Relaxed structures: Nb3Cu2

In Nb3Cu2, one Nb atom in 15 (next to 2 Cu and 12 Nb) was replaced by V, Hf or W. All runs used one cell of 25 atoms, in which the atoms and the lattice relaxed.

Nb3Cu2 (I4/mmm), relaxed in PBEsol (VASP):
{"group": "I4/mmm", "cell": {"a": 3.257, "c": 14.415}, "sites": [["Cu", "4e", 0, 0, 0.2078], ["Nb", "2a", 0, 0, 0], ["Nb", "4e", 0, 0, 0.3929]]}

V substituting for Nb (next to 2 Cu and 12 Nb) in Nb3Cu2 (I4/mmm), 1 in 15, relaxed in r2SCAN (VASP):
{"group": "I4/m", "cell": {"a": 7.296, "c": 14.498}, "sites": [["Cu", "4e", 0, 0, 0.2079], ["Cu", "16i", 0.0991, 0.6995, 0.292], ["Nb", "4e", 0, 0, 0.3927], ["Nb", "8h", 0.1016, 0.6991, 0.5], ["Nb", "16i", 0.0982, 0.7038, 0.1064], ["V", "2a", 0, 0, 0]]}

V substituting for Nb (next to 2 Cu and 12 Nb) in Nb3Cu2 (I4/mmm), 1 in 15, relaxed in PBEsol (VASP):
{"group": "I4/m", "cell": {"a": 7.238, "c": 14.407}, "sites": [["Cu", "4e", 0, 0, 0.2078], ["Cu", "16i", 0.0991, 0.6995, 0.2921], ["Nb", "4e", 0, 0, 0.3931], ["Nb", "8h", 0.1017, 0.699, 0.5], ["Nb", "16i", 0.0983, 0.7037, 0.1062], ["V", "2a", 0, 0, 0]]}

Hf substituting for Nb (next to 2 Cu and 12 Nb) in Nb3Cu2 (I4/mmm), 1 in 15, relaxed in r2SCAN (VASP):
{"group": "I4/m", "cell": {"a": 7.352, "c": 14.589}, "sites": [["Cu", "4e", 0, 0, 0.2059], ["Cu", "16i", 0.101, 0.702, 0.2917], ["Hf", "2a", 0, 0, 0], ["Nb", "4e", 0, 0, 0.3925], ["Nb", "8h", 0.1031, 0.6995, 0.5], ["Nb", "16i", 0.1017, 0.6931, 0.1089]]}

Hf substituting for Nb (next to 2 Cu and 12 Nb) in Nb3Cu2 (I4/mmm), 1 in 15, relaxed in PBEsol (VASP):
{"group": "I4/m", "cell": {"a": 7.296, "c": 14.473}, "sites": [["Cu", "4e", 0, 0, 0.2063], ["Cu", "16i", 0.1009, 0.7015, 0.2919], ["Hf", "2a", 0, 0, 0], ["Nb", "4e", 0, 0, 0.3929], ["Nb", "8h", 0.1022, 0.6997, 0.5], ["Nb", "16i", 0.1017, 0.694, 0.1084]]}

W substituting for Nb (next to 2 Cu and 12 Nb) in Nb3Cu2 (I4/mmm), 1 in 15, relaxed in r2SCAN (VASP):
{"group": "I4/m", "cell": {"a": 7.323, "c": 14.49}, "sites": [["Cu", "4e", 0, 0, 0.208], ["Cu", "16i", 0.0996, 0.6997, 0.2921], ["Nb", "4e", 0, 0, 0.3926], ["Nb", "8h", 0.1004, 0.6997, 0.5], ["Nb", "16i", 0.0989, 0.7024, 0.107], ["W", "2a", 0, 0, 0]]}

W substituting for Nb (next to 2 Cu and 12 Nb) in Nb3Cu2 (I4/mmm), 1 in 15, relaxed in PBEsol (VASP):
{"group": "I4/m", "cell": {"a": 7.266, "c": 14.401}, "sites": [["Cu", "4e", 0, 0, 0.2079], ["Cu", "16i", 0.0996, 0.6999, 0.2921], ["Nb", "4e", 0, 0, 0.3929], ["Nb", "8h", 0.1005, 0.6997, 0.5], ["Nb", "16i", 0.099, 0.7021, 0.1068], ["W", "2a", 0, 0, 0]]}
